Relaxed structures: GeSnSTe

Sheets with different numbers of (001) layers were taken from layered GeSnSTe, stacked as in the bulk. Indices refer to the conventional cell of the ordered crystal (Amm2). Each sheet stands free in vacuum, and its atoms and in-plane lattice relaxed.

A sheet of GeSnSTe (Amm2), 1 layer, relaxed in rev-vdW-DF2 (VASP):
4
Lattice="4.1915 0 0 0 4.1915 0 0 0 15.9901" pbc="T T F"
Sn 0 2.096 6.609
S 2.096 0 6.751
Ge 2.096 0 9.134
Te 0 2.096 9.525

A sheet of GeSnSTe (Amm2), 2 layers, relaxed in rev-vdW-DF2 (VASP):
8
Lattice="4.1861 0 0 0 4.1926 0 0 0 21.8941" pbc="T T F"
Sn 0 2.096 6.54
S 2.093 0 6.77
Ge 2.093 0 9.16
Te 0 2.096 9.455
Sn 2.093 2.096 12.518
S 0 0 12.683
Ge 0 0 15.074
Te 2.093 2.096 15.452

A sheet of GeSnSTe (Amm2), 3 layers, relaxed in rev-vdW-DF2 (VASP):
12
Lattice="4.185 0 0 0 4.1893 0 0 0 27.7981" pbc="T T F"
Sn 0 2.095 6.502
S 2.093 0 6.734
Ge 2.093 0 9.125
Te 0 2.095 9.421
Sn 2.093 2.095 12.458
S 0 0 12.698
Ge 0 0 15.095
Te 2.093 2.095 15.394
Sn 0 2.095 18.449
S 2.093 0 18.622
Ge 2.093 0 21.012
Te 0 2.095 21.392
